Relaxed structures: BaSrMgTaO6

In BaSrMgTaO6, one Sr atom in 4 was replaced by K or Zr. All runs used one cell of 40 atoms, in which the atoms and the lattice relaxed.

BaSrMgTaO6 (F-43m), relaxed in HSE06:
{"group": "F-43m", "cell": {"a": 8.101}, "sites": [["Ba", "4a", 0, 0, 0], ["Mg", "4c", 0.25, 0.25, 0.25], ["O", "24g", 0.006, 0.25, 0.75], ["Sr", "4b", 0, 0, 0.5], ["Ta", "4d", 0.25, 0.25, 0.75]]}

K substituting for Sr in BaSrMgTaO6 (F-43m), 1 in 4, relaxed in r2SCAN:
{"group": "P-43m", "cell": {"a": 8.118}, "sites": [["Ba", "1a", 0, 0, 0], ["Ba", "3c", 0, 0.5, 0.5], ["K", "1b", 0.5, 0.5, 0.5], ["Mg", "4e", 0.2503, 0.2503, 0.2503], ["O", "12i", 0.0051, 0.2482, 0.7518], ["O", "12i", 0.2434, 0.2434, 0.5066], ["Sr", "3d", 0, 0, 0.5], ["Ta", "4e", 0.2511, 0.2511, 0.7489]]}

K substituting for Sr in BaSrMgTaO6 (F-43m), 1 in 4, relaxed in PBEsol:
{"group": "P-43m", "cell": {"a": 8.084}, "sites": [["Ba", "1a", 0, 0, 0], ["Ba", "3c", 0, 0.5, 0.5], ["K", "1b", 0.5, 0.5, 0.5], ["Mg", "4e", 0.2503, 0.2503, 0.2503], ["O", "12i", 0.0046, 0.248, 0.752], ["O", "12i", 0.2431, 0.2431, 0.506], ["Sr", "3d", 0, 0, 0.5], ["Ta", "4e", 0.2509, 0.2509, 0.7491]]}

K substituting for Sr in BaSrMgTaO6 (F-43m), 1 in 4, relaxed in HSE06:
{"group": "P-43m", "cell": {"a": 8.115}, "sites": [["Ba", "1a", 0, 0, 0], ["Ba", "3c", 0, 0.5, 0.5], ["K", "1b", 0.5, 0.5, 0.5], ["Mg", "4e", 0.2503, 0.2503, 0.2503], ["O", "12i", 0.0055, 0.2481, 0.7519], ["O", "12i", 0.2432, 0.2432, 0.5072], ["Sr", "3d", 0, 0, 0.5], ["Ta", "4e", 0.2509, 0.2509, 0.7491]]}

Zr substituting for Sr in BaSrMgTaO6 (F-43m), 1 in 4, relaxed in r2SCAN (doubtful: the result may have an error that comes from the set-up or the analysis):
40
Lattice="0.0256 -8.0365 0.0128 -8.0966 0.0257 -0.0552 -0.055 0.0128 -8.1808" pbc="T T T"
O -6.02 -6.263 -8.101
O -2.024 -2.198 -8.059
O -5.938 -3.98 -6.368
Mg -6.186 -1.903 -6.262
O -2.153 -0.042 -6.275
Ta -6.182 -6.099 -6.215
O -8.073 -5.798 -6.169
Mg -2.073 -5.993 -6.087
O -4.152 -5.894 -6.064
O -0.118 -2.158 -6.115
O -4.118 -2.055 -6.085
Ta -2.061 -1.97 -6.103
O -6.26 -7.949 -5.791
O -2.461 -3.949 -5.707
Zr -4.474 -3.932 -4.97
O -5.823 -5.497 -4.216
Ba -4.047 -8.002 -4.088
O -1.991 -1.777 -4.126
O -1.934 -6.213 -3.997
Ba -0.06 -3.996 -4.042
O -5.742 -2.492 -4.037
Sr -0.136 -0.017 -3.946
O -6.167 -0.047 -2.427
O -8.016 -1.956 -2.17
Mg -6.027 -5.981 -2.108
Ta -2.019 -6.012 -2.065
O -1.958 -4.058 -2.084
Mg -2.027 -2.012 -2.057
O -3.968 -6.115 -1.97
O 0.002 -6.055 -2.03
Ta -6.023 -2.01 -2.046
O -1.97 -8 -1.857
O -4.071 -1.875 -1.926
O -6.178 -3.944 -1.732
Ba -3.995 -4.024 -0.172
O -6.052 -1.705 -0.103
Sr -3.954 0.001 -0.092
O -1.954 -5.889 -0.013
Sr -0.018 -4.021 -0.05
Ba -0.05 -0.008 -0.04

Zr substituting for Sr in BaSrMgTaO6 (F-43m), 1 in 4, relaxed in PBEsol (doubtful: the result may have an error that comes from the set-up or the analysis):
40
Lattice="0.0283 -8.0073 0.0114 -8.074 0.0283 -0.0555 -0.0555 0.0114 -8.129" pbc="T T T"
O -5.987 -6.271 -8.059
O -2.014 -2.224 -8.016
O -5.913 -3.966 -6.358
O -2.159 -0.041 -6.271
Ta -6.166 -6.075 -6.176
Mg -6.172 -1.892 -6.212
Mg -2.065 -5.97 -6.05
O -8.052 -5.752 -6.145
O -0.118 -2.165 -6.078
Ta -2.059 -1.966 -6.064
O -4.139 -5.872 -6.015
O -4.109 -2.046 -6.046
O -6.255 -7.919 -5.722
O -2.458 -3.935 -5.642
Zr -4.465 -3.922 -4.947
O -5.817 -5.458 -4.19
Ba -4.028 -7.97 -4.064
O -1.977 -1.739 -4.097
O -1.909 -6.22 -3.98
Ba -0.06 -3.983 -4.015
O -5.734 -2.492 -4.018
Sr -0.131 -0.02 -3.902
O -6.148 -0.042 -2.438
O -7.996 -1.944 -2.157
O -8.064 -6.009 -2.065
Mg -6.007 -5.961 -2.095
O -1.949 -4.042 -2.092
O -3.955 -6.096 -1.965
Ta -2.006 -5.993 -2.05
Ta -6.008 -1.995 -2.037
Mg -2.018 -2.006 -2.04
O -4.056 -1.865 -1.914
O -1.961 -7.975 -1.813
O -6.16 -3.927 -1.7
Ba -3.98 -4.012 -0.184
Sr -0.022 -4.005 -0.052
O -6.035 -1.663 -0.099
Sr -3.944 0.001 -0.102
O -1.947 -5.842 -0.01
Ba -0.051 -0.009 -0.04

Zr substituting for Sr in BaSrMgTaO6 (F-43m), 1 in 4, relaxed in HSE06 (doubtful: the result may have an error that comes from the set-up or the analysis):
40
Lattice="0.0293 -8.0106 0.0175 -8.0779 0.0293 -0.0674 -0.0669 0.0174 -8.2204" pbc="T T T"
O -6.006 -6.25 -8.128
O -2.022 -2.194 -8.084
O -5.933 -3.958 -6.415
Ta -6.173 -6.069 -6.251
Mg -6.188 -1.882 -6.333
O -2.158 -0.037 -6.307
O -8.058 -5.768 -6.209
Mg -2.075 -5.969 -6.11
O -4.151 -5.859 -6.085
O -0.13 -2.149 -6.13
O -4.123 -2.046 -6.131
Ta -2.064 -1.963 -6.133
O -6.249 -7.914 -5.815
O -2.467 -3.928 -5.729
Zr -4.484 -3.894 -5.018
O -5.818 -5.46 -4.258
O -2.011 -1.761 -4.16
Ba -4.047 -7.979 -4.124
Ba -0.061 -3.979 -4.07
O -1.922 -6.198 -4
O -5.706 -2.502 -4.035
Sr -0.157 -0.026 -3.995
O -6.165 -0.045 -2.451
O -7.99 -1.935 -2.216
O -8.068 -6.009 -2.101
Mg -6.008 -5.953 -2.125
Ta -2.017 -5.998 -2.077
O -1.94 -4.045 -2.1
Mg -2.027 -2.002 -2.082
O -3.954 -6.099 -1.985
Ta -5.997 -2.014 -2.048
O -1.947 -7.974 -1.864
O -4.065 -1.85 -1.922
O -6.171 -3.93 -1.722
Ba -3.968 -4.015 -0.163
O -6.065 -1.683 -0.124
Sr -3.945 -0.011 -0.092
O -1.95 -5.863 -0.026
Sr -0.018 -4.004 -0.018
Ba -0.058 -0.002 -0.035
